Hexagonal CaNiCuSi from first principles

CaNiCuSi was derived from SrNiCuSi (P-6m2) by replacing Sr by Ca.

Our DFT code relaxed the cell in r2SCAN, with our DFT code's soft PAW datasets, plane waves to 500 eV, Gaussian smearing of 0.1 eV. That geometry also served for the hybrid HSE06 (our DFT code). A copy was also relaxed with PBEsol (our DFT code).

Computing times, on virtual CPUs of a shared Intel Xeon server
Method | k-points | One run
r2SCAN (our DFT code) | 10×10×4 | 2 min on 1 CPU
PBEsol (our DFT code) | 10×10×4 | 61 s on 1 CPU
SCAN (VASP) | 10×10×4 | not given
SCAN+rVV10 (VASP) | 10×10×4 | not given
HSE06 (our DFT code) | 8×8×3 | 91 s on 4 CPUs
One run is the wall time to compute the 8-atom cell from scratch, at fixed geometry with those k-points, plus any analysis of its bands, orbitals and charges, which differs between methods.

The properties listed below are for a state with no moment on Ni. The resistivity is only the part that phonons cause in a perfect, ordered crystal, by the Boltzmann equation with harmonic phonons and no thermal expansion. In tests, half of 74 compounds measured 1.1 to 2 times r2SCAN's value, or 1.2 to 2.1 times PBEsol's, in part from their defects. A quarter measured more, carbides often several times as much, and a few about a third less than was computed. The mean over directions is the inverse of the mean conductivity, and is near a polycrystal's value. HSE06 tends to make a metal's bands too wide and its moments too large, so a GGA is often nearer to measurement. The density of states is a broadened average over interpolated bands, and can be 20% or more from the value at the Fermi level itself.

The crystal is hexagonal (P-6m2). Its primitive cell in extended XYZ format, in Å:
8
Lattice="4.0187 0 0 -2.0094 3.4803 0 0 0 9.8516" pbc="T T T"
Si 2.009 1.16 2.573
Si 2.009 1.16 7.278
Ni 0 0 2.794
Ni 0 0 7.057
Cu 0 2.32 2.031
Cu 0 2.32 7.821
Ca 0 0 0
Ca 0 2.32 4.926

Property | r2SCAN | HSE06 | PBEsol
Formation energy (eV/atom) | −0.447 | n/a | −0.454
Volume per atom (Å³) | 17.22 | n/a | 16.91
Resistivity from phonons at 300 K (mean over directions), in μΩ cm | 10.5 | n/a | 10.9
Bulk modulus (GPa) | n/a | n/a | 81
Density of states at E_F (states/eV per atom) | 0.44 | 0.36 | 0.48
Shear modulus (GPa) | n/a | n/a | 42

It has no band gap in r2SCAN. It has none in HSE06 either.

At 0 K, r2SCAN finds no imaginary vibration in a supercell of 256 atoms.